Relaxed structures: Nb2Tl5S4Cl9

In Nb2Tl5S4Cl9, one Tl atom in 10 (6-fold site) was replaced by Si, Cd or Hg. All runs used one cell of 40 atoms, in which the atoms and the lattice relaxed.

Nb2Tl5S4Cl9 (Immm), relaxed in r2SCAN:
{"group": "Immm", "cell": {"a": 7.048, "b": 9.607, "c": 15.776}, "sites": [["Cl", "2b", 0, 0.5, 0.5], ["Cl", "8l", 0, 0.238, 0.1365], ["Cl", "8m", 0.2444, 0.5, 0.21], ["Nb", "4j", 0, 0.5, 0.0917], ["S", "8n", 0.2479, 0.1045, 0.5], ["Tl", "2a", 0, 0, 0], ["Tl", "8l", 0, 0.2821, 0.333]]}

Nb2Tl5S4Cl9 (Immm), relaxed in PBEsol:
{"group": "Immm", "cell": {"a": 6.922, "b": 9.443, "c": 15.521}, "sites": [["Cl", "2b", 0, 0.5, 0.5], ["Cl", "8l", 0, 0.2371, 0.137], ["Cl", "8m", 0.2453, 0.5, 0.2117], ["Nb", "4j", 0, 0.5, 0.0928], ["S", "8n", 0.2451, 0.1065, 0.5], ["Tl", "2a", 0, 0, 0], ["Tl", "8l", 0, 0.2815, 0.3342]]}

Si substituting for Tl (6-fold site) in Nb2Tl5S4Cl9 (Immm), 1 in 10, spin-polarized, relaxed in r2SCAN:
{"group": "C2/m", "cell": {"a": 11.635, "b": 15.757, "c": 11.699, "beta": 100.72}, "sites": [["Cl", "4i", 0.2037, 0.5, 0.722], ["Cl", "8j", 0.0601, 0.1307, 0.8753], ["Cl", "8j", 0.1137, 0.209, 0.6312], ["Cl", "8j", 0.1238, 0.3614, 0.3689], ["Cl", "8j", 0.1721, 0.2904, 0.1215], ["Nb", "8j", 0.2228, 0.0911, 0.7554], ["S", "4i", 0.0517, 0, 0.6724], ["S", "4i", 0.1046, 0.5, 0.1663], ["S", "4i", 0.1783, 0, 0.5771], ["S", "4i", 0.2291, 0.5, 0.0653], ["Si", "2a", 0, 0, 0], ["Tl", "2d", 0, 0.5, 0.5], ["Tl", "8j", 0.1041, 0.3371, 0.847], ["Tl", "8j", 0.1593, 0.1644, 0.3628]]}

Si substituting for Tl (6-fold site) in Nb2Tl5S4Cl9 (Immm), 1 in 10, spin-polarized, relaxed in PBEsol:
{"group": "C2/m", "cell": {"a": 11.344, "b": 15.5, "c": 11.514, "beta": 98.54}, "sites": [["Cl", "4i", 0.1969, 0.5, 0.7237], ["Cl", "8j", 0.0375, 0.1313, 0.8689], ["Cl", "8j", 0.1087, 0.2112, 0.6306], ["Cl", "8j", 0.1255, 0.3614, 0.3657], ["Cl", "8j", 0.1878, 0.2899, 0.1206], ["Nb", "8j", 0.2115, 0.092, 0.7558], ["S", "4i", 0.0409, 0, 0.6687], ["S", "4i", 0.1171, 0.5, 0.1631], ["S", "4i", 0.1778, 0, 0.5761], ["S", "4i", 0.2452, 0, 0.9375], ["Si", "2a", 0, 0, 0], ["Tl", "2d", 0, 0.5, 0.5], ["Tl", "8j", 0.0915, 0.3402, 0.8478], ["Tl", "8j", 0.1649, 0.164, 0.3672]]}

Cd substituting for Tl (6-fold site) in Nb2Tl5S4Cl9 (Immm), 1 in 10, spin-polarized, relaxed in r2SCAN:
{"group": "C2/m", "cell": {"a": 11.427, "b": 16.177, "c": 11.471, "beta": 103.07}, "sites": [["Cd", "2a", 0, 0, 0], ["Cl", "4i", 0.1806, 0, 0.1758], ["Cl", "8j", 0.1055, 0.1263, 0.8929], ["Cl", "8j", 0.1134, 0.3565, 0.3863], ["Cl", "8j", 0.1233, 0.2045, 0.6327], ["Cl", "8j", 0.1339, 0.2936, 0.1249], ["Nb", "8j", 0.2497, 0.4112, 0.2508], ["S", "4i", 0.0653, 0.5, 0.1881], ["S", "4i", 0.0702, 0, 0.6762], ["S", "4i", 0.1761, 0.5, 0.0708], ["S", "4i", 0.188, 0, 0.5659], ["Tl", "2d", 0, 0.5, 0.5], ["Tl", "8j", 0.1404, 0.1667, 0.3585], ["Tl", "8j", 0.1409, 0.3319, 0.8622]]}

Cd substituting for Tl (6-fold site) in Nb2Tl5S4Cl9 (Immm), 1 in 10, spin-polarized, relaxed in PBEsol:
{"group": "C2/m", "cell": {"a": 11.234, "b": 15.909, "c": 11.267, "beta": 103.11}, "sites": [["Cd", "2a", 0, 0, 0], ["Cl", "4i", 0.1832, 0, 0.1781], ["Cl", "8j", 0.1049, 0.1275, 0.8931], ["Cl", "8j", 0.1138, 0.3562, 0.3866], ["Cl", "8j", 0.1225, 0.2062, 0.6323], ["Cl", "8j", 0.1342, 0.2918, 0.1246], ["Nb", "8j", 0.2495, 0.0899, 0.7498], ["S", "4i", 0.0639, 0.5, 0.1872], ["S", "4i", 0.0667, 0, 0.6765], ["S", "4i", 0.1767, 0.5, 0.0673], ["S", "4i", 0.1866, 0, 0.5642], ["Tl", "2d", 0, 0.5, 0.5], ["Tl", "8j", 0.1395, 0.3339, 0.8612], ["Tl", "8j", 0.1414, 0.1652, 0.3592]]}

Hg substituting for Tl (6-fold site) in Nb2Tl5S4Cl9 (Immm), 1 in 10, relaxed in r2SCAN:
{"group": "C2/m", "cell": {"a": 12.084, "b": 15.546, "c": 12.19, "beta": 109.57}, "sites": [["Cl", "4i", 0.2298, 0.5, 0.7198], ["Cl", "8j", 0.1157, 0.364, 0.3743], ["Cl", "8j", 0.1213, 0.2877, 0.1283], ["Cl", "8j", 0.1256, 0.1451, 0.8699], ["Cl", "8j", 0.1328, 0.2133, 0.6224], ["Hg", "2a", 0, 0, 0], ["Nb", "8j", 0.2474, 0.4033, 0.2504], ["S", "4i", 0.0729, 0.5, 0.1721], ["S", "4i", 0.0762, 0, 0.6764], ["S", "4i", 0.1786, 0, 0.5754], ["S", "4i", 0.1797, 0.5, 0.0755], ["Tl", "2d", 0, 0.5, 0.5], ["Tl", "8j", 0.1372, 0.1642, 0.3533], ["Tl", "8j", 0.1536, 0.3395, 0.8572]]}

Hg substituting for Tl (6-fold site) in Nb2Tl5S4Cl9 (Immm), 1 in 10, relaxed in PBEsol:
{"group": "C2/m", "cell": {"a": 11.842, "b": 15.343, "c": 11.916, "beta": 109.3}, "sites": [["Cl", "4i", 0.2305, 0.5, 0.7215], ["Cl", "8j", 0.1163, 0.3634, 0.3762], ["Cl", "8j", 0.1212, 0.2867, 0.1274], ["Cl", "8j", 0.1243, 0.1448, 0.8726], ["Cl", "8j", 0.1311, 0.2142, 0.6222], ["Hg", "2a", 0, 0, 0], ["Nb", "8j", 0.2481, 0.4029, 0.2502], ["S", "4i", 0.0706, 0.5, 0.1724], ["S", "4i", 0.0728, 0, 0.677], ["S", "4i", 0.1771, 0, 0.5724], ["S", "4i", 0.1792, 0.5, 0.0722], ["Tl", "2d", 0, 0.5, 0.5], ["Tl", "8j", 0.1377, 0.1635, 0.3537], ["Tl", "8j", 0.1518, 0.3392, 0.8576]]}
